Relaxed structures: LaYInGa

The outermost plane of In on both faces of a (110) film of LaYInGa was replaced by Sn, Tl or Pb. The film has 12 atoms in its cell. They relaxed, at the in-plane lattice that an earlier step gave it.

A (110) film of LaYInGa, about 8 Å thick, relaxed in PBEsol:
12
Lattice="7.44 0 0 0 5.2608 0 0 0 18.2609" pbc="T T F"
In 5.611 0 6.241
La 3.698 2.63 6.324
Ga 1.932 0 6.724
Y 7.343 2.63 6.741
Y 3.859 0 9.13
La 7.358 0 9.13
In 2.014 2.63 9.13
Ga 5.4 2.63 9.13
Ga 1.932 0 11.537
Y 7.343 2.63 11.52
La 3.698 2.63 11.937
In 5.611 0 12.02

A (110) film of LaYInGa, about 8 Å thick, relaxed in r2SCAN:
12
Lattice="7.44 0 0 0 5.2608 0 0 0 18.2609" pbc="T T F"
In 5.636 0 6.13
La 3.703 2.63 6.211
Ga 1.901 0 6.645
Y 7.374 2.63 6.633
Y 3.838 0 9.13
La 7.327 0 9.13
In 2.017 2.63 9.13
Ga 5.389 2.63 9.13
Ga 1.901 0 11.616
Y 7.374 2.63 11.627
In 5.636 0 12.131
La 3.703 2.63 12.05

A (110) film of LaYInGa, about 8 Å thick, with Sn for the outermost In, relaxed in PBEsol:
12
Lattice="7.44 0 0 0 5.2608 0 0 0 18.7806" pbc="T T F"
Sn 5.655 0 6.435
La 3.773 2.63 6.644
Y 7.296 2.63 6.938
Ga 1.887 0 6.956
Y 3.87 0 9.39
La 7.326 0 9.39
In 1.961 2.63 9.39
Ga 5.422 2.63 9.39
Ga 1.887 0 11.824
Y 7.296 2.63 11.842
La 3.773 2.63 12.137
Sn 5.655 0 12.345

A (110) film of LaYInGa, about 8 Å thick, with Sn for the outermost In, relaxed in r2SCAN:
12
Lattice="7.44 0 0 0 5.2608 0 0 0 18.7806" pbc="T T F"
Sn 5.851 0 6.26
La 3.891 2.63 6.638
Y 0.035 2.63 6.711
Ga 1.743 0 6.814
Y 3.658 0 9.39
La 7.074 0 9.39
In 1.789 2.63 9.39
Ga 5.358 2.63 9.39
Ga 1.743 0 11.967
Y 0.035 2.63 12.069
La 3.891 2.63 12.143
Sn 5.851 0 12.52

A (110) film of LaYInGa, about 8 Å thick, with Tl for the outermost In, relaxed in PBEsol:
12
Lattice="7.44 0 0 0 5.2608 0 0 0 18.7806" pbc="T T F"
Tl 5.656 0 6.392
La 3.709 2.63 6.61
Ga 1.907 0 6.987
Y 7.344 2.63 6.996
Y 3.846 0 9.39
La 7.331 0 9.39
In 1.994 2.63 9.39
Ga 5.398 2.63 9.39
Ga 1.907 0 11.793
Y 7.344 2.63 11.785
La 3.709 2.63 12.171
Tl 5.656 0 12.388

A (110) film of LaYInGa, about 8 Å thick, with Tl for the outermost In, relaxed in r2SCAN:
12
Lattice="7.44 0 0 0 5.2608 0 0 0 18.7806" pbc="T T F"
Tl 5.824 0 6.188
La 3.802 2.63 6.54
Y 0.012 2.63 6.814
Ga 1.79 0 6.903
Y 3.692 0 9.39
La 7.147 0 9.39
In 1.896 2.63 9.39
Ga 5.327 2.63 9.39
Ga 1.79 0 11.877
Y 0.012 2.63 11.966
La 3.802 2.63 12.24
Tl 5.824 0 12.593

A (110) film of LaYInGa, about 8 Å thick, with Pb for the outermost In, relaxed in PBEsol:
12
Lattice="7.44 0 0 0 5.2608 0 0 0 18.7806" pbc="T T F"
Pb 5.696 0 6.299
La 3.781 2.63 6.683
Y 7.337 2.63 6.922
Ga 1.86 0 6.953
Y 3.83 0 9.39
La 7.27 0 9.39
In 1.924 2.63 9.39
Ga 5.429 2.63 9.39
Ga 1.86 0 11.828
Y 7.337 2.63 11.859
La 3.781 2.63 12.098
Pb 5.696 0 12.481

A (110) film of LaYInGa, about 8 Å thick, with Pb for the outermost In, relaxed in r2SCAN:
12
Lattice="7.44 0 0 0 5.2608 0 0 0 18.7806" pbc="T T F"
Pb 5.921 0 6.11
La 3.895 2.63 6.598
Ga 1.749 0 6.834
Y 0.054 2.63 6.759
Y 3.598 0 9.39
La 7.007 0 9.39
In 1.798 2.63 9.39
Ga 5.278 2.63 9.39
Ga 1.749 0 11.947
Y 0.054 2.63 12.021
La 3.895 2.63 12.182
Pb 5.921 0 12.671
